Relaxed structures: TaMoS4

One point defect at a time was put into TaMoS4: S vacancy (next to 3 Mo); Ta-on-Mo antisite. The perfect cell has 24 atoms. Its lattice was held, and the atoms relaxed.

A neutral S vacancy (next to 3 Mo) in TaMoS4 (P-6m2), 24-atom cell, relaxed in PBE+D3(BJ) (VASP):
{"group": "P3m1", "cell": {"a": 6.453, "c": 11.992}, "sites": [["Mo", "1b", "1/3", "2/3", 0.5007], ["Mo", "3d", 0.3316, 0.1658, 0.4986], ["S", "1a", 0, 0, 0.6233], ["S", "1b", "1/3", "2/3", 0.1339], ["S", "1b", "1/3", "2/3", 0.8678], ["S", "3d", 0.0032, 0.5016, 0.3719], ["S", "3d", 0.3331, 0.1665, 0.8682], ["S", "3d", 0.3337, 0.1669, 0.1336], ["S", "3d", 0.5036, 0.0072, 0.6275], ["Ta", "1a", 0, 0, 0.0012], ["Ta", "3d", 0.0004, 0.5002, 0.0006]]}

A neutral Ta-on-Mo antisite in TaMoS4 (P-6m2), 24-atom cell, relaxed in PBE+D3(BJ) (VASP):
{"group": "P-6m2", "cell": {"a": 6.453, "c": 11.992}, "sites": [["Mo", "3k", 0.0006, 0.5003, 0.5], ["S", "2g", 0, 0, 0.1325], ["S", "2i", "2/3", "1/3", 0.3726], ["S", "6n", 0.169, 0.3381, 0.3709], ["S", "6n", 0.5001, 0.0002, 0.1329], ["Ta", "1b", 0, 0, 0.5], ["Ta", "1e", "2/3", "1/3", 0], ["Ta", "3j", 0.1667, 0.3335, 0]]}
